Relaxed structures: SnGe6Se5Te2

In SnGe6Se5Te2, a fraction x of the Se atoms was replaced by S. Every composition used one cell of 14 atoms with 5 of these sites, and the atoms and the lattice relaxed.

SnGe6Se5Te2 (Imm2), unstable to distortion according to a learned potential, relaxed in PBEsol (VASP):
{"group": "Imm2", "cell": {"a": 4.015, "b": 5.743, "c": 29.063}, "sites": [["Ge", "2a", 0, 0, 0.2876], ["Ge", "2a", 0, 0, 0.4359], ["Ge", "2a", 0, 0, 0.576], ["Ge", "2a", 0, 0, 0.7223], ["Ge", "2a", 0, 0, 0.863], ["Ge", "2a", 0, 0, 0.9969], ["Se", "2b", 0, 0.5, 0.1362], ["Se", "2b", 0, 0.5, 0.2815], ["Se", "2b", 0, 0.5, 0.4222], ["Se", "2b", 0, 0.5, 0.716], ["Se", "2b", 0, 0.5, 0.9957], ["Sn", "2a", 0, 0, 0.149], ["Te", "2b", 0, 0.5, 0.5631], ["Te", "2b", 0, 0.5, 0.8547]]}

SnGe6Se3S2Te2 (Imm2), unstable to distortion according to a learned potential, relaxed in PBEsol (VASP):
{"group": "Imm2", "cell": {"a": 3.968, "b": 5.702, "c": 28.751}, "sites": [["Ge", "2a", 0, 0, 0.2859], ["Ge", "2a", 0, 0, 0.4393], ["Ge", "2a", 0, 0, 0.5742], ["Ge", "2a", 0, 0, 0.7206], ["Ge", "2a", 0, 0, 0.8625], ["Ge", "2a", 0, 0, 0.9972], ["S", "2b", 0, 0.5, 0.7156], ["S", "2b", 0, 0.5, 0.9949], ["Se", "2b", 0, 0.5, 0.1355], ["Se", "2b", 0, 0.5, 0.2806], ["Se", "2b", 0, 0.5, 0.4226], ["Sn", "2a", 0, 0, 0.1527], ["Te", "2b", 0, 0.5, 0.5642], ["Te", "2b", 0, 0.5, 0.8544]]}

SnGe6Se2S3Te2 (Imm2), unstable to distortion according to a learned potential, relaxed in PBEsol (VASP):
{"group": "Imm2", "cell": {"a": 3.937, "b": 5.657, "c": 28.992}, "sites": [["Ge", "2a", 0, 0, 0.2865], ["Ge", "2a", 0, 0, 0.4354], ["Ge", "2a", 0, 0, 0.5799], ["Ge", "2a", 0, 0, 0.7262], ["Ge", "2a", 0, 0, 0.8661], ["Ge", "2a", 0, 0, 0.994], ["S", "2b", 0, 0.5, 0.1352], ["S", "2b", 0, 0.5, 0.2809], ["S", "2b", 0, 0.5, 0.4212], ["Se", "2b", 0, 0.5, 0.7159], ["Se", "2b", 0, 0.5, 0.9956], ["Sn", "2a", 0, 0, 0.1474], ["Te", "2b", 0, 0.5, 0.5614], ["Te", "2b", 0, 0.5, 0.8544]]}

SnGe6SeS4Te2 (Imm2), unstable to distortion according to a learned potential, relaxed in PBEsol (VASP):
{"group": "Imm2", "cell": {"a": 3.909, "b": 5.634, "c": 28.936}, "sites": [["Ge", "2a", 0, 0, 0.2877], ["Ge", "2a", 0, 0, 0.4388], ["Ge", "2a", 0, 0, 0.5778], ["Ge", "2a", 0, 0, 0.7264], ["Ge", "2a", 0, 0, 0.8661], ["Ge", "2a", 0, 0, 0.993], ["S", "2b", 0, 0.5, 0.1334], ["S", "2b", 0, 0.5, 0.2816], ["S", "2b", 0, 0.5, 0.4216], ["S", "2b", 0, 0.5, 0.9939], ["Se", "2b", 0, 0.5, 0.7161], ["Sn", "2a", 0, 0, 0.1472], ["Te", "2b", 0, 0.5, 0.5604], ["Te", "2b", 0, 0.5, 0.8559]]}

SnGe6S5Te2 (Imm2), unstable to distortion according to a learned potential, relaxed in PBEsol (VASP):
{"group": "Imm2", "cell": {"a": 3.89, "b": 5.612, "c": 28.601}, "sites": [["Ge", "2a", 0, 0, 0.2847], ["Ge", "2a", 0, 0, 0.4385], ["Ge", "2a", 0, 0, 0.5787], ["Ge", "2a", 0, 0, 0.7237], ["Ge", "2a", 0, 0, 0.8653], ["Ge", "2a", 0, 0, 0.9942], ["S", "2b", 0, 0.5, 0.1355], ["S", "2b", 0, 0.5, 0.2796], ["S", "2b", 0, 0.5, 0.4216], ["S", "2b", 0, 0.5, 0.7158], ["S", "2b", 0, 0.5, 0.9948], ["Sn", "2a", 0, 0, 0.151], ["Te", "2b", 0, 0.5, 0.5625], ["Te", "2b", 0, 0.5, 0.8541]]}
